Relaxed structures: LaNiO4

In LaNiO4, every Ni atom was replaced by Pd or Pt. Each began in the structure of LaNiO4, and the atoms and the lattice relaxed within its symmetry.

LaNiO4 (P-1), spin-polarized, relaxed in PBEsol (GPAW):
{"group": "P-1", "cell": {"a": 3.905, "b": 3.944, "c": 5.838, "alpha": 71.68, "beta": 89.84, "gamma": 65.45}, "sites": [["La", "1a", 0, 0, 0], ["Ni", "1f", 0.5, 0, 0.5], ["O", "2i", 0.0311, 0.3013, 0.5469], ["O", "2i", 0.3737, 0.2463, 0.1691]]}

LaPtO4 (P-1), held on the lattice of LaNiO4, relaxed in PBEsol (GPAW):
{"group": "P-1", "cell": {"a": 3.905, "b": 3.944, "c": 5.835, "alpha": 71.73, "beta": 89.88, "gamma": 65.47}, "sites": [["La", "1a", 0, 0, 0], ["O", "2i", 0.0048, 0.3069, 0.543], ["O", "2i", 0.3652, 0.2637, 0.1454], ["Pt", "1f", 0.5, 0, 0.5]]}
